Relaxed structures: In3AlN4

Films of In3AlN4 with (11-20) faces were cut to different thicknesses. Each has the bulk's composition, and bare surfaces. Indices refer to the conventional cell of the ordered crystal (R-3m). The in-plane lattice was held at the bulk's, and all atoms relaxed.

In3AlN4 (R-3m), relaxed in r2SCAN+rVV10:
{"group": "R-3m", "cell": {"a": 3.177, "c": 31.42}, "sites": [["Al", "3b", 0, 0, 0.5], ["In", "3a", 0, 0, 0], ["In", "6c", 0, 0, 0.2465], ["N", "6c", 0, 0, 0.1317], ["N", "6c", 0, 0, 0.3768]]}

The (11-20) surface of In3AlN4 (R-3m), 4.8 Å film, relaxed in r2SCAN:
24
Lattice="10.6554 0.0007 0 -0.9521 5.433 0 0 0 16.1817" pbc="T T F"
In 2.526 1.474 6.431
In -0.476 2.716 6.428
In 7.177 3.959 6.431
N 9.146 0.635 6.551
N 0.557 4.798 6.551
N 6.07 1.915 6.669
N 3.633 3.518 6.669
Al 5.328 0 6.813
In 0 0 8.091
N 4.054 0.771 8.091
In 7.712 1.314 8.091
N 1.024 2.068 8.091
Al 4.852 2.717 8.091
N 8.679 3.366 8.091
In 1.991 4.12 8.091
N 5.649 4.663 8.091
Al 5.328 0 9.369
N 6.07 1.915 9.513
N 3.633 3.518 9.513
N 9.146 0.635 9.631
N 0.557 4.798 9.631
In 2.526 1.474 9.751
In -0.476 2.716 9.754
In 7.177 3.959 9.751

The (11-20) surface of In3AlN4 (R-3m), 4.8 Å film, relaxed in PBEsol:
24
Lattice="10.6418 0 0 -0.9513 5.4282 0 0 0 16.1817" pbc="T T F"
In 2.524 1.476 6.434
In -0.476 2.714 6.431
In 7.167 3.952 6.434
N 9.134 0.632 6.557
N 0.556 4.796 6.557
N 6.061 1.914 6.663
N 3.63 3.514 6.663
Al 5.321 0 6.802
In 0 0 8.091
N 4.051 0.78 8.091
In 7.698 1.309 8.091
N 1.025 2.068 8.091
Al 4.845 2.714 8.091
N 8.665 3.36 8.091
In 1.993 4.119 8.091
N 5.639 4.649 8.091
Al 5.321 0 9.38
N 6.061 1.914 9.519
N 3.63 3.514 9.519
N 9.134 0.632 9.625
N 0.556 4.796 9.625
In 2.524 1.476 9.748
In 7.167 3.952 9.748
In -0.476 2.714 9.751

The (11-20) surface of In3AlN4 (R-3m), 4.8 Å film, relaxed in r2SCAN+rVV10:
24
Lattice="10.6329 0.001 0 -0.9499 5.4207 0 0 0 16.1817" pbc="T T F"
In 2.519 1.472 6.433
In -0.475 2.71 6.428
In 7.164 3.949 6.433
N 9.126 0.631 6.549
N 0.557 4.79 6.549
N 6.06 1.912 6.667
N 3.623 3.51 6.667
Al 5.316 0 6.81
In 0 0 8.091
N 4.044 0.771 8.091
In 7.697 1.309 8.091
N 1.019 2.064 8.091
Al 4.841 2.711 8.091
N 8.664 3.357 8.091
In 1.986 4.112 8.091
N 5.639 4.651 8.091
Al 5.316 0 9.372
N 6.06 1.912 9.515
N 3.623 3.51 9.515
N 9.126 0.631 9.633
N 0.557 4.79 9.633
In 2.519 1.472 9.749
In 7.164 3.949 9.749
In -0.475 2.71 9.754

The (11-20) surface of In3AlN4 (R-3m), 6.4 Å film, relaxed in r2SCAN:
32
Lattice="10.6554 0.0007 0 -0.9521 5.433 0 0 0 17.7726" pbc="T T F"
In 2.425 1.412 6.405
In -0.476 2.716 6.448
In 7.278 4.022 6.405
N 9.171 0.671 6.539
N 0.532 4.762 6.539
N 6.163 1.79 6.552
N 3.54 3.643 6.552
Al 5.328 0 6.936
Al 4.852 2.717 7.471
N 3.959 0.948 7.885
N 5.744 4.486 7.885
In 0 0 7.991
In 7.667 1.305 8.029
N 1.01 2.077 8.015
N 8.693 3.356 8.015
In 2.036 4.128 8.029
In 2.512 1.412 9.743
In 7.191 4.022 9.743
N 9.169 0.64 9.758
In -0.476 2.716 9.782
N 0.534 4.794 9.758
N 6.22 1.769 9.888
N 3.483 3.665 9.888
Al 5.328 0 10.301
Al 4.852 2.717 10.836
N 4.016 0.927 11.22
N 1.008 2.046 11.234
N 8.695 3.388 11.234
N 5.687 4.507 11.22
In 0 0 11.325
In 7.755 1.305 11.368
In 1.949 4.129 11.368

The (11-20) surface of In3AlN4 (R-3m), 6.4 Å film, relaxed in PBEsol:
32
Lattice="10.6418 0 0 -0.9513 5.4282 0 0 0 17.7726" pbc="T T F"
In 2.451 1.435 6.421
In -0.476 2.714 6.446
In 7.239 3.994 6.421
N 9.15 0.66 6.533
N 0.541 4.769 6.533
N 6.139 1.815 6.583
N 3.552 3.614 6.583
Al 5.321 0 6.94
Al 4.845 2.714 7.596
N 3.962 0.922 7.934
N 5.729 4.506 7.934
In 0 0 7.977
In 7.671 1.304 8.024
N 1.004 2.072 8.012
N 8.687 3.356 8.012
In 2.019 4.124 8.024
In 2.495 1.41 9.749
In 7.196 4.018 9.749
N 9.163 0.642 9.761
N 6.205 1.792 9.839
In -0.476 2.714 9.796
N 3.486 3.636 9.839
N 0.528 4.786 9.761
Al 5.321 0 10.177
Al 4.845 2.714 10.833
N 4.027 0.899 11.189
N 1.017 2.055 11.24
N 8.674 3.374 11.24
N 5.663 4.529 11.189
In 0 0 11.327
In 7.715 1.279 11.352
In 1.975 4.149 11.352

The (11-20) surface of In3AlN4 (R-3m), 6.4 Å film, relaxed in r2SCAN+rVV10:
32
Lattice="10.6329 0.001 0 -0.9499 5.4207 0 0 0 17.7726" pbc="T T F"
In 2.429 1.423 6.411
In -0.475 2.71 6.447
In 7.254 3.999 6.411
N 9.149 0.664 6.536
N 0.534 4.758 6.536
N 6.148 1.8 6.566
N 3.535 3.621 6.566
Al 5.316 0 6.937
Al 4.841 2.711 7.517
N 3.953 0.934 7.903
N 5.73 4.488 7.903
In 0 0 7.991
In 7.658 1.297 8.033
N 1.006 2.073 8.017
N 8.677 3.348 8.017
In 2.025 4.125 8.033
In 2.5 1.414 9.74
In 7.183 4.007 9.74
N 9.152 0.638 9.755
In -0.475 2.71 9.782
N 0.531 4.784 9.755
N 6.205 1.778 9.869
N 3.478 3.644 9.869
Al 5.316 0 10.255
Al 4.841 2.711 10.836
N 4.01 0.911 11.207
N 1.009 2.047 11.237
N 8.674 3.374 11.237
N 5.673 4.511 11.207
In 0 0 11.325
In 7.728 1.288 11.362
In 1.954 4.133 11.362

The (11-20) surface of In3AlN4 (R-3m), 8.0 Å film, relaxed in r2SCAN:
40
Lattice="10.6554 0.0007 0 -0.9521 5.433 0 0 0 19.3635" pbc="T T F"
In 2.603 1.484 6.439
In -0.476 2.716 6.371
In 7.101 3.95 6.439
N 9.119 0.626 6.481
N 0.584 4.808 6.481
N 6.057 1.915 6.738
N 3.646 3.519 6.738
Al 5.328 0 6.952
In 0 0 7.927
In 7.715 1.325 8.02
N 1.005 2.051 7.983
N 8.699 3.382 7.983
In 1.988 4.109 8.02
N 4.043 0.746 8.142
Al 4.852 2.717 8.128
N 5.661 4.687 8.142
Al 5.328 0 9.682
N 9.175 0.669 9.682
In 2.483 1.399 9.682
N 6.104 2.006 9.682
In -0.476 2.716 9.682
N 3.6 3.428 9.682
In 7.221 4.034 9.682
N 0.528 4.765 9.682
N 4.043 0.746 11.221
Al 4.852 2.717 11.235
N 5.661 4.687 11.221
In 7.715 1.325 11.344
In 1.988 4.109 11.344
In 0 0 11.437
N 1.005 2.051 11.38
N 8.699 3.382 11.38
Al 5.328 0 12.412
N 6.057 1.915 12.625
N 3.646 3.519 12.625
N 9.119 0.626 12.883
In 2.603 1.484 12.924
In 7.101 3.95 12.924
N 0.584 4.808 12.883
In -0.476 2.716 12.992

The (11-20) surface of In3AlN4 (R-3m), 8.0 Å film, relaxed in PBEsol:
40
Lattice="10.6418 0 0 -0.9513 5.4282 0 0 0 19.3635" pbc="T T F"
In 2.601 1.483 6.443
In -0.476 2.714 6.372
In 7.09 3.945 6.443
N 9.108 0.617 6.483
N 0.583 4.811 6.483
N 6.044 1.911 6.735
N 3.647 3.517 6.735
Al 5.321 0 6.938
In 0 0 7.93
In 7.705 1.319 8.019
N 1.005 2.052 7.985
N 8.686 3.376 7.985
In 1.986 4.109 8.019
N 4.04 0.752 8.147
Al 4.845 2.714 8.131
N 5.651 4.676 8.147
Al 5.321 0 9.682
N 9.166 0.667 9.682
In 2.477 1.401 9.682
N 6.096 1.999 9.682
In -0.476 2.714 9.682
N 3.595 3.429 9.682
In 7.214 4.027 9.682
N 0.525 4.761 9.682
N 4.04 0.752 11.216
Al 4.845 2.714 11.232
N 5.651 4.676 11.216
In 7.705 1.319 11.344
In 1.986 4.109 11.344
In 0 0 11.434
N 1.005 2.052 11.378
N 8.686 3.376 11.378
Al 5.321 0 12.425
N 6.044 1.911 12.629
N 3.647 3.517 12.629
N 9.108 0.617 12.88
In 2.601 1.483 12.921
In 7.09 3.945 12.921
N 0.583 4.811 12.88
In -0.476 2.714 12.991

The (11-20) surface of In3AlN4 (R-3m), 8.0 Å film, relaxed in r2SCAN+rVV10:
40
Lattice="10.6329 0.001 0 -0.9499 5.4207 0 0 0 19.3635" pbc="T T F"
In 2.594 1.48 6.443
In -0.475 2.71 6.376
In 7.089 3.941 6.443
N 9.1 0.624 6.484
N 0.583 4.798 6.484
N 6.047 1.912 6.737
N 3.636 3.51 6.737
Al 5.316 0 6.948
In 0 0 7.934
In 7.699 1.321 8.025
N 1.002 2.048 7.989
N 8.681 3.374 7.989
In 1.984 4.101 8.025
N 4.033 0.747 8.144
Al 4.841 2.711 8.129
N 5.65 4.675 8.144
Al 5.316 0 9.682
N 9.157 0.665 9.682
In 2.476 1.398 9.682
N 6.093 1.998 9.682
In -0.475 2.71 9.682
N 3.59 3.424 9.682
In 7.207 4.024 9.682
N 0.525 4.757 9.682
N 4.033 0.747 11.22
Al 4.841 2.711 11.235
N 5.65 4.675 11.22
In 7.699 1.321 11.338
In 1.984 4.101 11.338
In 0 0 11.429
N 1.002 2.048 11.374
N 8.681 3.374 11.374
Al 5.316 0 12.416
N 6.047 1.912 12.626
N 3.636 3.51 12.626
N 9.1 0.624 12.879
In 2.594 1.48 12.92
In 7.089 3.941 12.92
N 0.583 4.798 12.879
In -0.475 2.71 12.987
